Relaxed structures: MgZr3Pd12

One point defect at a time was put into MgZr3Pd12: Zr vacancy (site 1 of 2); Pd vacancy (site 2 of 5); Mg-on-Pd antisite (site 3 of 5). The perfect cell has 32 atoms. Its lattice was held, and the atoms relaxed.

A neutral Zr vacancy (site 1 of 2) in MgZr3Pd12 (P4/mmm), 32-atom cell, relaxed in r2SCAN:
{"group": "I4/mmm", "cell": {"a": 5.643, "c": 31.788}, "sites": [["Mg", "4e", 0, 0, 0.2494], ["Pd", "4c", 0, 0.5, 0], ["Pd", "4d", 0, 0.5, 0.25], ["Pd", "8g", 0, 0.5, 0.1243], ["Pd", "16m", 0.2474, 0.2474, 0.0614], ["Pd", "16m", 0.2489, 0.2489, 0.3131], ["Zr", "2b", 0, 0, 0.5], ["Zr", "4e", 0, 0, 0.1267], ["Zr", "4e", 0, 0, 0.378]]}

A neutral Zr vacancy (site 1 of 2) in MgZr3Pd12 (P4/mmm), 32-atom cell, relaxed in PBEsol:
{"group": "I4/mmm", "cell": {"a": 5.601, "c": 31.581}, "sites": [["Mg", "4e", 0, 0, 0.2496], ["Pd", "4c", 0, 0.5, 0], ["Pd", "4d", 0, 0.5, 0.25], ["Pd", "8g", 0, 0.5, 0.1242], ["Pd", "16m", 0.2474, 0.2474, 0.0613], ["Pd", "16m", 0.2491, 0.2491, 0.3131], ["Zr", "2b", 0, 0, 0.5], ["Zr", "4e", 0, 0, 0.1263], ["Zr", "4e", 0, 0, 0.3777]]}

A neutral Pd vacancy (site 2 of 5) in MgZr3Pd12 (P4/mmm), 32-atom cell, relaxed in r2SCAN:
{"group": "I4/mmm", "cell": {"a": 5.643, "c": 31.788}, "sites": [["Mg", "4d", 0, 0.5, 0.25], ["Pd", "2a", 0, 0, 0], ["Pd", "4e", 0, 0, 0.1238], ["Pd", "4e", 0, 0, 0.2501], ["Pd", "4e", 0, 0, 0.3766], ["Pd", "16m", 0.2477, 0.2477, 0.4391], ["Pd", "16m", 0.25, 0.25, 0.3131], ["Zr", "4c", 0, 0.5, 0], ["Zr", "8g", 0, 0.5, 0.1277]]}

A neutral Pd vacancy (site 2 of 5) in MgZr3Pd12 (P4/mmm), 32-atom cell, relaxed in PBEsol:
{"group": "I4/mmm", "cell": {"a": 5.601, "c": 31.581}, "sites": [["Mg", "4d", 0, 0.5, 0.25], ["Pd", "2a", 0, 0, 0], ["Pd", "4e", 0, 0, 0.124], ["Pd", "4e", 0, 0, 0.2501], ["Pd", "4e", 0, 0, 0.3766], ["Pd", "16m", 0.2479, 0.2479, 0.439], ["Pd", "16m", 0.25, 0.25, 0.3132], ["Zr", "4c", 0, 0.5, 0], ["Zr", "8g", 0, 0.5, 0.1274]]}

A neutral Mg-on-Pd antisite (site 3 of 5) in MgZr3Pd12 (P4/mmm), 32-atom cell, relaxed in r2SCAN:
{"group": "I4mm", "cell": {"a": 5.643, "c": 31.788}, "sites": [["Mg", "2a", 0, 0, 0.1249], ["Mg", "4b", 0, 0.5, 0.4994], ["Pd", "2a", 0, 0, 0.0012], ["Pd", "2a", 0, 0, 0.2487], ["Pd", "2a", 0, 0, 0.3745], ["Pd", "2a", 0, 0, 0.5008], ["Pd", "2a", 0, 0, 0.6253], ["Pd", "2a", 0, 0, 0.749], ["Pd", "2a", 0, 0, 0.8746], ["Pd", "8c", 0.2488, 0.2488, 0.0636], ["Pd", "8c", 0.2498, 0.2498, 0.938], ["Pd", "8c", 0.2499, 0.2499, 0.6862], ["Pd", "8c", 0.25, 0.25, 0.8119], ["Zr", "4b", 0, 0.5, 0.1217], ["Zr", "4b", 0, 0.5, 0.2509], ["Zr", "4b", 0, 0.5, 0.3792]]}

A neutral Mg-on-Pd antisite (site 3 of 5) in MgZr3Pd12 (P4/mmm), 32-atom cell, relaxed in PBEsol:
{"group": "I4mm", "cell": {"a": 5.601, "c": 31.581}, "sites": [["Mg", "2a", 0, 0, 0.1249], ["Mg", "4b", 0, 0.5, 0.4995], ["Pd", "2a", 0, 0, 0.0012], ["Pd", "2a", 0, 0, 0.2488], ["Pd", "2a", 0, 0, 0.3746], ["Pd", "2a", 0, 0, 0.5007], ["Pd", "2a", 0, 0, 0.6253], ["Pd", "2a", 0, 0, 0.7492], ["Pd", "2a", 0, 0, 0.8746], ["Pd", "8c", 0.2491, 0.2491, 0.0635], ["Pd", "8c", 0.2497, 0.2497, 0.6863], ["Pd", "8c", 0.2498, 0.2498, 0.9378], ["Pd", "8c", 0.25, 0.25, 0.312], ["Zr", "4b", 0, 0.5, 0.1219], ["Zr", "4b", 0, 0.5, 0.2508], ["Zr", "4b", 0, 0.5, 0.3789]]}
